Tetragonal Y2Sc3Ga2N7 from first principles

The starting structure is that of ScN (Fm-3m), with 2/7 of the Sc replaced by Y and 2/7 of the Sc replaced by Ga in one ordered arrangement.

The geometry is from r2SCAN (VASP, 520 eV cutoff) under symmetry constraints. Single-point runs followed with the hybrid HSE06 (VASP). Values from PBEsol (VASP) and the machine-learned potential MACE-MPA-0 follow a separate relaxation.

Computing times, on virtual CPUs of a shared Intel Xeon server
Method | k-points | One run
r2SCAN (VASP) | 10×10×10 | 3.8 min on 12 CPUs
PBEsol (VASP) | 10×10×10 | 3.3 min on 8 CPUs
MS0 (VASP) | 10×10×10 | 8.4 min on 4 CPUs
HSE06 (VASP) | 5×5×5 | 2.3 h on 16 CPUs
MACE-MPA-0 | n/a | under 1 s on 1 CPU
One run is the wall time to compute the 14-atom cell from scratch, at fixed geometry with those k-points, plus any analysis of its bands, orbitals and charges, which differs between methods. Semilocal runs correct the energies, forces and stresses of HSE06 (VASP) for a coarse k-mesh, and a single run's time leaves them out.

A machine-learned potential finds that this structure, once disturbed, distorts and gains at least 23 meV per atom. The HSE06 k-mesh is coarse, which can put its gap about 0.1 eV off.

Tetragonal, I4mm (No. 107), with a = 3.253 Å, c = 31.973 Å
N 2a (0, 0, 0.0794), 2a (0, 0, 0.6497), 2a (0, 0, 0.2153), 2a (0, 0, 0.7827), 2a (0, 0, 0.3493), 2a (0, 0, 0.9265), 2a (0, 0, 0.5080)
Sc 2a (0, 0, 0.5774), 2a (0, 0, 0.1476), 2a (0, 0, 0.2808)
Ga 2a (0, 0, 0.7133), 2a (0, 0, 0.8466)
Y 2a (0, 0, 0.0030), 2a (0, 0, 0.4204)

Sc has 6 N at 2.09 to 2.31 Å; Ga has 6 N at 2.04 to 2.55 Å.

Band gap (eV): r2SCAN gives 0.49, HSE06 gives 1.05, PBEsol gives 0.13
Formation energy (eV/atom): r2SCAN gives −1.457, PBEsol gives −1.366, MACE-MPA-0 gives −1.225
Volume per atom (Å³): r2SCAN gives 12.08, PBEsol gives 11.87, MACE-MPA-0 gives 12.24
Harmonic-mean electron mass (m_e): r2SCAN gives 0.184
Harmonic-mean hole mass (m_e): r2SCAN gives 0.38

In r2SCAN the gap is direct; the valence edge is mainly N p; the conduction edge is mainly Ga s and N p.

At 0 K, MACE-MPA-0 finds it unstable, with imaginary vibration at the zone centre (down to 224i cm⁻¹).